Crystal record: Mg6CdZnO8 (Cmmm)

The starting structure is that of Mg3ZnO4 (P4/mmm), with 1/2 of the Zn replaced by Cd in one ordered arrangement.

The geometry is from LDA (VASP, 520 eV cutoff) under symmetry constraints. Single-point runs followed with the hybrid HSE06@PBE (GPAW) and r2SCAN (VASP). Values from the machine-learned potential MACE-MPA-0 follow a separate relaxation.

Computing times, on virtual CPUs of a shared server
Method | k-points | One run
LDA (VASP) | 5×5×9 | not given
r2SCAN (VASP) | 5×5×9 | not given
HSE06@PBE (GPAW) | 3×3×5 | 12 min on 8 CPUs
MACE-MPA-0 | n/a | under 1 s on 1 CPU
One run is the wall time to compute the 16-atom cell from scratch, at fixed geometry with those k-points, plus any analysis of its bands, orbitals and charges, which differs between methods.

The HSE06@PBE k-mesh misses a band edge, which was reached by a step of 0.22 eV along the LDA bands.

The crystal is orthorhombic, Cmmm (No. 65), with a = 6.022 Å, b = 17.062 Å, c = 2.998 Å. Its sites are O 4i (0, 0.1292, 0), 4h (0.226, 0, 1/2), 4i (0, 0.3688, 0), 4f (1/4, 1/4, 1/2); Mg 8q (0.245, 0.1279, 1/2), 4i (0, 0.2499, 0); Zn 2a (0, 0, 0); Cd 2b (0, 1/2, 0). Mg has 6 O at 2.03 to 2.19 Å; Zn has 6 O at 2.03 to 2.21 Å; Cd has 6 O at 2.23 to 2.24 Å.

Property | Method and value
Band gap (eV) | LDA gives 1.96, HSE06@PBE gives 3.73, r2SCAN gives 2.64
Formation energy (eV/atom) | LDA gives −2.669, MACE-MPA-0 gives −2.407
Volume per atom (Å³) | LDA gives 9.63, MACE-MPA-0 gives 10.30
Mean static permittivity | LDA gives 12.6
Bulk modulus (GPa) | MACE-MPA-0 gives 148
Harmonic-mean electron mass (m_e) | LDA gives 0.327, r2SCAN gives 0.354
Mean electronic permittivity | LDA gives 3.72

In LDA the valence edge is mainly O p.

At 0 K, LDA finds no imaginary vibration at the zone centre.